Crystal record: YTaCl8 (P2)

The starting structure is that of HfCl4 (P2/c), with Hf replaced by equal parts of Y and Ta in one ordered arrangement.

How was it computed?
PBE+D3(BJ): plane-wave DFT (VASP), gave the structure
HSE06@PBE: hybrid DFT (GPAW), at the PBE+D3(BJ) geometry
PET-OMat-S+D3(BJ): machine-learned potential, relaxed for itself

Computing times, on virtual CPUs of a shared server
Method | k-points | One run
PBE+D3(BJ) (VASP) | 4×3×4 | not given
r2SCAN+rVV10 (VASP) | 4×3×4 | not given
HSE06@PBE (GPAW) | 2×2×2 | 92 s on 2 CPUs
PET-OMat-S+D3(BJ) | n/a | under 1 s on 1 CPU
One run is the wall time to compute the 10-atom cell from scratch, at fixed geometry with those k-points, plus any analysis of its bands, orbitals and charges, which differs between methods.

Where are the atoms?
The crystal is monoclinic (P2). Its primitive cell in extended XYZ format, in Å:
10
Lattice="6.2436 0 0.2101 0 7.428 0 -1.8173 0 5.9618" pbc="T T T"
Cl 1.083 4.633 1.704
Cl 3.344 4.633 4.468
Cl 4.453 6.394 1.748
Cl -0.026 6.394 4.424
Cl 3.094 0.873 4.824
Cl 1.332 0.873 1.348
Cl 4.45 3.04 1.769
Cl -0.023 3.04 4.403
Y 2.213 2.358 3.086
Ta -0.909 4.9 2.981

Y has 6 Cl at 2.45 to 2.89 Å; Ta has 6 Cl at 2.26 to 2.50 Å.

What does the calculation predict?
Band gap (eV): PBE+D3(BJ) gives 2.01, HSE06@PBE gives 3.55
Formation energy (eV/atom): PBE+D3(BJ) gives −1.766, PET-OMat-S+D3(BJ) gives −1.958
Volume per atom (Å³): PBE+D3(BJ) gives 27.93, PET-OMat-S+D3(BJ) gives 27.94
Bulk modulus (GPa): PET-OMat-S+D3(BJ) gives 11

In PBE+D3(BJ) the gap is indirect; the valence edge is mainly Cl p; the conduction edge is mainly Ta d.

What is known of its stability?
At 0 K, PET-OMat-S+D3(BJ) finds no imaginary vibration in a supercell of 80 atoms.